Relaxed structures: Ti2C

Superlattices of Ti2C and Hf2C were built with (111) interfaces. Each has n planes of Ti and then n of Hf, and n was varied. Each stands free: its atoms and lattice relaxed, so the two kinds of layer share one in-plane lattice. The two pure crystals are given unstrained, in the same structure.

Ti2C (Fd-3m), relaxed in r2SCAN (VASP):
{"group": "Fd-3m", "origin": 2, "cell": {"a": 8.628}, "sites": [["C", "16c", 0, 0, 0], ["Ti", "32e", 0.0061, 0.0061, 0.2439]]}

HfTiC (R3m), 1 + 1 superlattice, relaxed in r2SCAN (VASP):
{"group": "R3m", "cell": {"a": 6.35, "c": 15.426}, "sites": [["C", "3a", 0, 0, 0.628], ["C", "9b", 0.0019, 0.5009, 0.1206], ["Hf", "3a", 0, 0, 0.8722], ["Hf", "9b", 0.1712, 0.3425, 0.207], ["Ti", "3a", 0, 0, 0.3832], ["Ti", "9b", 0.0264, 0.5132, 0.3779]]}

HfTiC (R3m), 1 + 1 superlattice, relaxed in PBEsol (VASP):
{"group": "R3m", "cell": {"a": 6.301, "c": 15.303}, "sites": [["C", "3a", 0, 0, 0.6282], ["C", "9b", 0.0015, 0.5007, 0.1205], ["Hf", "3a", 0, 0, 0.8726], ["Hf", "9b", 0.1708, 0.3415, 0.2071], ["Ti", "3a", 0, 0, 0.3829], ["Ti", "9b", 0.026, 0.513, 0.3778]]}

HfTiC (R-3m), 2 + 2 superlattice, relaxed in PBEsol (VASP):
{"group": "R-3m", "cell": {"a": 6.297, "c": 30.663}, "sites": [["C", "3a", 0, 0, 0], ["C", "3b", 0, 0, 0.5], ["C", "18h", 0.0017, 0.5009, 0.2547], ["Hf", "6c", 0, 0, 0.1207], ["Hf", "18h", 0.0098, 0.5049, 0.122], ["Ti", "6c", 0, 0, 0.3762], ["Ti", "18h", 0.0237, 0.5119, 0.626]]}

Hf2C (Fd-3m), relaxed in r2SCAN (VASP):
{"group": "Fd-3m", "origin": 2, "cell": {"a": 9.23}, "sites": [["C", "16c", 0, 0, 0], ["Hf", "32e", 0.0056, 0.0056, 0.2444]]}

Hf2C (Fd-3m), relaxed in PBEsol (VASP):
{"group": "Fd-3m", "origin": 2, "cell": {"a": 9.169}, "sites": [["C", "16c", 0, 0, 0], ["Hf", "32e", 0.0054, 0.0054, 0.2446]]}
